Relaxed structures: In2GaAlO6

One point defect at a time was put into In2GaAlO6: O vacancy (next to 3 Ga); Al-on-In antisite; Cu interstitial. The perfect cell has 30 atoms. Its lattice was held, and the atoms relaxed.

A neutral Cu interstitial in In2GaAlO6 (P-6m2), 30-atom cell, relaxed in PBEsol (VASP):
31
Lattice="4.94 -2.8521 0 0 -5.7042 0 0 0 -11.9847" pbc="T T T"
Al 1.792 -6.729 -11.864
O 3.134 -5.64 -11.945
Al 3.148 -3.877 -11.864
Al 0 -3.015 -11.852
O 1.806 -2.787 -11.945
O 0 -1.097 -11.8
O 0 -3.675 -10.156
O 1.737 -6.597 -10.004
O 3.203 -3.744 -10.004
In 0 -5.636 -9.149
In 3.291 -5.633 -8.89
In 1.649 -2.781 -8.89
O 3.392 -7.57 -7.931
O 1.548 -4.718 -7.931
O 0 -1.772 -7.947
O 3.277 -5.634 -6.072
O 1.663 -2.782 -6.072
Ga 3.283 -7.524 -6.003
Ga 1.657 -4.672 -6.003
Ga 0 -1.885 -6.021
O 0 -5.668 -5.778
O 3.223 -7.467 -4.016
O 1.717 -4.615 -4.016
O 0 -2.032 -4.044
In 0 -0.02 -3.475
In 3.271 -5.623 -2.849
In 1.669 -2.771 -2.849
O 1.603 -6.532 -1.85
O 3.337 -3.679 -1.85
O 0 -3.539 -1.654
Cu 0 -5.287 -1.001
